Relaxed structures: KMnP

Films of KMnP with (100) faces were cut to different thicknesses. Each has the bulk's composition, and bare surfaces. The in-plane lattice was held at the bulk's, and all atoms relaxed.

KMnP (P4/nmm), spin-polarized, not the ground state, relaxed in PBE (GPAW):
{"group": "P4/nmm", "origin": 2, "cell": {"a": 3.795, "c": 10.633}, "sites": [["K", "2c", 0.25, 0.25, 0.2962], ["Mn", "2a", 0.25, 0.75, 0], ["P", "2c", 0.25, 0.25, 0.8795]]}

The (100) surface of KMnP (P4/nmm), 3.8 Å film, spin-polarized, not the ground state, relaxed in PBE (GPAW):
6
Lattice="3.7944 0 0 0 10.6367 0 0 0 14.8968" pbc="T T F"
P 1.897 0.768 5.99
K 0 3.268 6.482
Mn 0 10.399 6.609
Mn 1.897 0.238 8.288
K 1.897 7.369 8.415
P 0 9.869 8.907

The (100) surface of KMnP (P4/nmm), 5.7 Å film, spin-polarized, not the ground state, relaxed in PBE (GPAW):
9
Lattice="3.7944 0 0 0 10.6367 0 0 0 16.7936" pbc="T T F"
K 1.897 7.75 6.177
P 1.897 1.169 6.458
Mn 0 0.051 6.71
K 0 3.069 8.397
P 0 9.154 8.397
Mn 1.897 10.51 8.397
Mn 0 0.051 10.083
P 1.897 1.169 10.335
K 1.897 7.75 10.617

The (100) surface of KMnP (P4/nmm), 7.6 Å film, spin-polarized, not the ground state, relaxed in PBE (GPAW):
12
Lattice="3.7944 0 0 0 10.6367 0 0 0 18.6905" pbc="T T F"
P 1.897 0.884 6.38
K 1.897 7.529 6.483
Mn 0 10.44 6.73
K 0 3.059 7.892
Mn 1.897 10.488 8.481
P 0 9.155 8.613
P 1.897 1.481 10.078
Mn 0 0.149 10.21
K 1.897 7.578 10.799
Mn 1.897 0.197 11.96
K 0 3.108 12.207
P 0 9.753 12.311

The (100) surface of KMnP (P4/nmm), 9.5 Å film, spin-polarized, not the ground state, relaxed in PBE (GPAW):
15
Lattice="3.7944 0 0 0 10.6367 0 0 0 20.5873" pbc="T T F"
K 1.897 7.818 6.184
P 1.897 1.16 6.478
Mn 0 0.058 6.722
K 0 3.13 8.211
P 0 9.249 8.459
Mn 1.897 10.552 8.468
P 1.897 1.305 10.294
K 1.897 7.35 10.294
Mn 0 10.628 10.294
P 0 9.249 12.129
Mn 1.897 10.552 12.119
K 0 3.13 12.376
Mn 0 0.058 13.865
P 1.897 1.16 14.11
K 1.897 7.818 14.403
